Relaxed structures: Sr3SeTe2

In Sr3SeTe2, a fraction x of the Te atoms was replaced by S. Every composition used one cell of 12 atoms with 4 of these sites, and the atoms and the lattice relaxed.

Sr3SeTe2 (P-3m1), relaxed in HSE06:
{"group": "P-3m1", "cell": {"a": 4.628, "c": 11.377}, "sites": [["Se", "1b", 0, 0, 0.5], ["Sr", "1a", 0, 0, 0], ["Sr", "2d", "1/3", "2/3", 0.6537], ["Te", "2d", "1/3", "2/3", 0.173]]}

Sr6Se2Te3S (Cm), relaxed in PBEsol (doubtful: it relaxed to a cell whose proportions differ from the given one's by over 8%):
{"group": "Cm", "cell": {"a": 23.389, "b": 4.493, "c": 7.807, "beta": 109.42}, "sites": [["S", "2a", 0.4132, 0, 0.7464], ["Se", "2a", 0.2504, 0.5, 0.7478], ["Se", "2a", 0.2546, 0, 0.2576], ["Sr", "2a", 0.1714, 0, 0.4977], ["Sr", "2a", 0.1757, 0.5, 0.0164], ["Sr", "2a", 0.3298, 0, 0.9816], ["Sr", "2a", 0.334, 0.5, 0.5141], ["Sr", "2a", 0.4921, 0.5, 0.9777], ["Sr", "2a", 0.497, 0, 0.5121], ["Te", "2a", 0.0811, 0.5, 0.2454], ["Te", "2a", 0.0871, 0, 0.7563], ["Te", "2a", 0.4135, 0.5, 0.2469]]}

Sr6Se2Te3S (Cm), relaxed in r2SCAN:
{"group": "Cm", "cell": {"a": 23.715, "b": 4.556, "c": 7.914, "beta": 109.44}, "sites": [["S", "2a", 0.4132, 0, 0.7464], ["Se", "2a", 0.2508, 0.5, 0.7481], ["Se", "2a", 0.2542, 0, 0.2573], ["Sr", "2a", 0.1714, 0, 0.4982], ["Sr", "2a", 0.1755, 0.5, 0.0158], ["Sr", "2a", 0.3299, 0, 0.9819], ["Sr", "2a", 0.3339, 0.5, 0.5136], ["Sr", "2a", 0.4924, 0.5, 0.9785], ["Sr", "2a", 0.497, 0, 0.5115], ["Te", "2a", 0.0815, 0.5, 0.2458], ["Te", "2a", 0.0867, 0, 0.756], ["Te", "2a", 0.4134, 0.5, 0.2468]]}

Sr3SeTeS (C2/m), relaxed in PBEsol (doubtful: it relaxed to a cell whose proportions differ from the given one's by over 8%):
{"group": "C2/m", "cell": {"a": 22.951, "b": 4.426, "c": 7.714, "beta": 109.61}, "sites": [["S", "4i", 0.0827, 0.5, 0.2459], ["Se", "4i", 0.2454, 0.5, 0.7396], ["Sr", "2a", 0, 0, 0], ["Sr", "2d", 0, 0.5, 0.5], ["Sr", "4i", 0.1637, 0, 0.4757], ["Sr", "4i", 0.1729, 0.5, 0.0271], ["Te", "4i", 0.0874, 0, 0.7563]]}

Sr3SeTeS (C2/m), relaxed in r2SCAN:
{"group": "C2/m", "cell": {"a": 23.277, "b": 4.486, "c": 7.814, "beta": 109.61}, "sites": [["S", "4i", 0.083, 0.5, 0.2463], ["Se", "4i", 0.2461, 0.5, 0.7404], ["Sr", "2a", 0, 0, 0], ["Sr", "2d", 0, 0.5, 0.5], ["Sr", "4i", 0.1639, 0, 0.4768], ["Sr", "4i", 0.1727, 0.5, 0.0263], ["Te", "4i", 0.0871, 0, 0.7559]]}

Sr6Se2TeS3 (Cm), relaxed in PBEsol (doubtful: it relaxed to a cell whose proportions differ from the given one's by over 8%):
{"group": "Cm", "cell": {"a": 22.598, "b": 4.347, "c": 7.55, "beta": 109.5}, "sites": [["S", "2a", 0.0814, 0.5, 0.248], ["S", "2a", 0.4139, 0.5, 0.2445], ["S", "2a", 0.4177, 0, 0.7543], ["Se", "2a", 0.2501, 0.5, 0.7472], ["Se", "2a", 0.2552, 0, 0.2579], ["Sr", "2a", 0.1656, 0, 0.4849], ["Sr", "2a", 0.1709, 0.5, 0.0181], ["Sr", "2a", 0.3349, 0, 0.995], ["Sr", "2a", 0.3392, 0.5, 0.5127], ["Sr", "2a", 0.4923, 0, 0.4782], ["Sr", "2a", 0.4972, 0.5, 0.0109], ["Te", "2a", 0.0816, 0, 0.7483]]}

Sr6Se2TeS3 (Cm), relaxed in r2SCAN:
{"group": "Cm", "cell": {"a": 22.893, "b": 4.403, "c": 7.647, "beta": 109.51}, "sites": [["S", "2a", 0.0815, 0.5, 0.2481], ["S", "2a", 0.4142, 0.5, 0.2448], ["S", "2a", 0.4173, 0, 0.754], ["Se", "2a", 0.2504, 0.5, 0.7476], ["Se", "2a", 0.2549, 0, 0.2575], ["Sr", "2a", 0.1657, 0, 0.4854], ["Sr", "2a", 0.1709, 0.5, 0.0177], ["Sr", "2a", 0.3349, 0, 0.9952], ["Sr", "2a", 0.339, 0.5, 0.5123], ["Sr", "2a", 0.4924, 0, 0.4786], ["Sr", "2a", 0.4972, 0.5, 0.0106], ["Te", "2a", 0.0816, 0, 0.7483]]}

Sr3SeS2 (P-3m1), relaxed in HSE06:
{"group": "P-3m1", "cell": {"a": 4.321, "c": 10.595}, "sites": [["S", "2d", "1/3", "2/3", 0.1629], ["Se", "1b", 0, 0, 0.5], ["Sr", "1a", 0, 0, 0], ["Sr", "2d", "1/3", "2/3", 0.6742]]}
